Relaxed structures: GaAl3As4

In GaAl3As4, one Al atom in 15 (site 1 of 2) was replaced by Si, Zn or Sn. All runs used one cell of 40 atoms, in which the atoms and the lattice relaxed.

GaAl3As4 (I-42m), relaxed in r2SCAN (VASP):
{"group": "I-42m", "cell": {"a": 5.674, "c": 11.349}, "sites": [["Al", "2a", 0, 0, 0], ["Al", "4d", 0, 0.5, 0.25], ["As", "8i", 0.2497, 0.2497, 0.1253], ["Ga", "2b", 0, 0, 0.5]]}

Si substituting for Al (site 1 of 2) in GaAl3As4 (I-42m), 1 in 15, relaxed in r2SCAN (VASP):
{"group": "I-4", "cell": {"a": 12.662, "c": 11.335}, "sites": [["Al", "2a", 0, 0, 0], ["Al", "2c", 0, 0.5, 0.25], ["Al", "8g", 0.0974, 0.7992, 0.7487], ["Al", "8g", 0.0983, 0.3007, 0.0006], ["Al", "8g", 0.1018, 0.2997, 0.5027], ["As", "8g", 0.0488, 0.1463, 0.3787], ["As", "8g", 0.0495, 0.6495, 0.6238], ["As", "8g", 0.0497, 0.1504, 0.8758], ["As", "8g", 0.0518, 0.6499, 0.1262], ["As", "8g", 0.2472, 0.2488, 0.1263], ["Ga", "2d", 0, 0.5, 0.75], ["Ga", "8g", 0.1022, 0.801, 0.2501], ["Si", "2b", 0, 0, 0.5]]}

Si substituting for Al (site 1 of 2) in GaAl3As4 (I-42m), 1 in 15, relaxed in PBEsol (VASP):
{"group": "I-4", "cell": {"a": 12.677, "c": 11.343}, "sites": [["Al", "2a", 0, 0, 0], ["Al", "2c", 0, 0.5, 0.25], ["Al", "8g", 0.0974, 0.7993, 0.7485], ["Al", "8g", 0.0982, 0.3009, 0.0007], ["Al", "8g", 0.102, 0.2997, 0.5026], ["As", "8g", 0.0485, 0.1466, 0.3784], ["As", "8g", 0.0493, 0.6491, 0.624], ["As", "8g", 0.0501, 0.1503, 0.8756], ["As", "8g", 0.0519, 0.6504, 0.1266], ["As", "8g", 0.2472, 0.2493, 0.1267], ["Ga", "2d", 0, 0.5, 0.75], ["Ga", "8g", 0.102, 0.8011, 0.2503], ["Si", "2b", 0, 0, 0.5]]}

Zn substituting for Al (site 1 of 2) in GaAl3As4 (I-42m), 1 in 15, relaxed in r2SCAN (VASP):
{"group": "I-4", "cell": {"a": 12.686, "c": 11.337}, "sites": [["Al", "2a", 0, 0, 0], ["Al", "2c", 0, 0.5, 0.25], ["Al", "8g", 0.0992, 0.2992, 0.4984], ["Al", "8g", 0.1007, 0.2997, 0.9996], ["Al", "8g", 0.101, 0.8012, 0.7498], ["As", "8g", 0.0493, 0.6499, 0.1243], ["As", "8g", 0.05, 0.1498, 0.8747], ["As", "8g", 0.0502, 0.1494, 0.3756], ["As", "8g", 0.0502, 0.6505, 0.6252], ["As", "8g", 0.249, 0.2496, 0.6244], ["Ga", "2d", 0, 0.5, 0.75], ["Ga", "8g", 0.0982, 0.7999, 0.251], ["Zn", "2b", 0, 0, 0.5]]}

Zn substituting for Al (site 1 of 2) in GaAl3As4 (I-42m), 1 in 15, relaxed in PBEsol (VASP):
{"group": "I-4", "cell": {"a": 12.688, "c": 11.337}, "sites": [["Al", "2a", 0, 0, 0], ["Al", "2c", 0, 0.5, 0.25], ["Al", "8g", 0.0991, 0.2991, 0.4982], ["Al", "8g", 0.1008, 0.2997, 0.9996], ["Al", "8g", 0.1012, 0.8013, 0.7497], ["As", "8g", 0.0494, 0.6503, 0.1245], ["As", "8g", 0.0496, 0.1486, 0.3761], ["As", "8g", 0.05, 0.6503, 0.6254], ["As", "8g", 0.0503, 0.1497, 0.8744], ["As", "8g", 0.2488, 0.2493, 0.6246], ["Ga", "2d", 0, 0.5, 0.75], ["Ga", "8g", 0.098, 0.7999, 0.251], ["Zn", "2b", 0, 0, 0.5]]}

Sn substituting for Al (site 1 of 2) in GaAl3As4 (I-42m), 1 in 15, relaxed in r2SCAN (VASP):
{"group": "I-4", "cell": {"a": 12.735, "c": 11.397}, "sites": [["Al", "2a", 0, 0, 0], ["Al", "2c", 0, 0.5, 0.25], ["Al", "8g", 0.0994, 0.797, 0.7531], ["Al", "8g", 0.0997, 0.303, 0.502], ["Al", "8g", 0.1004, 0.2998, 0.9999], ["As", "8g", 0.0489, 0.6491, 0.124], ["As", "8g", 0.0498, 0.15, 0.8761], ["As", "8g", 0.0509, 0.6499, 0.6253], ["As", "8g", 0.0527, 0.1586, 0.3672], ["As", "8g", 0.2493, 0.2496, 0.6237], ["Ga", "2d", 0, 0.5, 0.75], ["Ga", "8g", 0.1031, 0.7987, 0.2464], ["Sn", "2b", 0, 0, 0.5]]}

Sn substituting for Al (site 1 of 2) in GaAl3As4 (I-42m), 1 in 15, relaxed in PBEsol (VASP):
{"group": "I-4", "cell": {"a": 12.741, "c": 11.402}, "sites": [["Al", "2a", 0, 0, 0], ["Al", "2c", 0, 0.5, 0.25], ["Al", "8g", 0.0993, 0.797, 0.753], ["Al", "8g", 0.0997, 0.3029, 0.5022], ["Al", "8g", 0.1003, 0.2998, 0], ["As", "8g", 0.0492, 0.6495, 0.1244], ["As", "8g", 0.0501, 0.1499, 0.876], ["As", "8g", 0.0508, 0.6493, 0.6254], ["As", "8g", 0.0524, 0.1586, 0.3671], ["As", "8g", 0.2493, 0.7506, 0.376], ["Ga", "2d", 0, 0.5, 0.75], ["Ga", "8g", 0.1031, 0.7988, 0.2465], ["Sn", "2b", 0, 0, 0.5]]}
